Crystal record: CaMg2Al2 (I4/mmm)

This crystal was modelled from CaMg2Zn2 (I4/mmm) by replacing Zn by Al.

How was it computed?
Our DFT code relaxed the cell in r2SCAN, with our DFT code's soft PAW datasets, plane waves to 500 eV, Gaussian smearing of 0.1 eV. That geometry also served for RPA@r2SCAN (VASP). A copy was also relaxed with the hybrid HSE06 (our DFT code) and the machine-learned potential PET-OMat-S.

Computing times, on virtual CPUs of a shared AMD EPYC server
Method | k-points | One run
r2SCAN (our DFT code) | 8×8×8 | 28 s on 1 CPU
r2SCAN (VASP) | 8×8×8 | not given
LAK (VASP) | 8×8×8 | not given
TM (VASP) | 8×8×8 | not given
HSE06 (our DFT code) | 7×7×7 | 28 s on 4 CPUs
HSE12s (our DFT code) | 7×7×7 | 24 s on 4 CPUs
RPA@r2SCAN (VASP) | n/a | not given
PET-OMat-S | n/a | under 1 s on 1 CPU
One run is the wall time to compute the 5-atom cell from scratch, at fixed geometry with those k-points, plus any analysis of its bands, orbitals and charges, which differs between methods. The RPA's time for a cell covers about twenty starts of its program, on the primitive cell and several k-meshes, which count as one run.

A machine-learned potential finds that this structure, once disturbed, distorts and gains at least 32 meV per atom. The RPA's numerical error is about 5 meV per atom in a crystal with a clear gap and 15 in one without, or at times three times that, so it doesn't resolve smaller differences. HSE06 tends to make a metal's bands too wide and its moments too large, so a GGA is often nearer to measurement. The density of states is a broadened average over interpolated bands, and can be 20% or more from the value at the Fermi level itself.

Where are the atoms?
data_CaMg2Al2
_symmetry_space_group_name_H-M 'I4/mmm'
_symmetry_Int_Tables_number 139
_cell_length_a 4.414
_cell_length_b 4.414
_cell_length_c 12.372
_cell_angle_alpha 90
_cell_angle_beta 90
_cell_angle_gamma 90
loop_
_atom_site_label
_atom_site_fract_x
_atom_site_fract_y
_atom_site_fract_z
Mg1 0 0.5 0.25
Ca1 0 0 0
Al1 0 0 0.3971

What does the calculation predict?
Method | Formation energy (eV/atom) | Volume per atom (Å³) | Density of states at E_F (states/eV per atom) | Highest phonon at Γ (cm⁻¹)
r2SCAN | −0.126 | 24.11 | 0.44 | 363
HSE06 | −0.120 | 24.16 | 0.37 | 358
RPA@r2SCAN | −0.127 | n/a | n/a | n/a
PET-OMat-S | −0.109 | 24.19 | n/a | 353

It has no band gap in r2SCAN. It has none in HSE06 or HSE12s either.

What is known of its stability?
At 0 K, r2SCAN finds no imaginary vibration at the zone centre, though PBEsol in our DFT code finds it unstable against strain.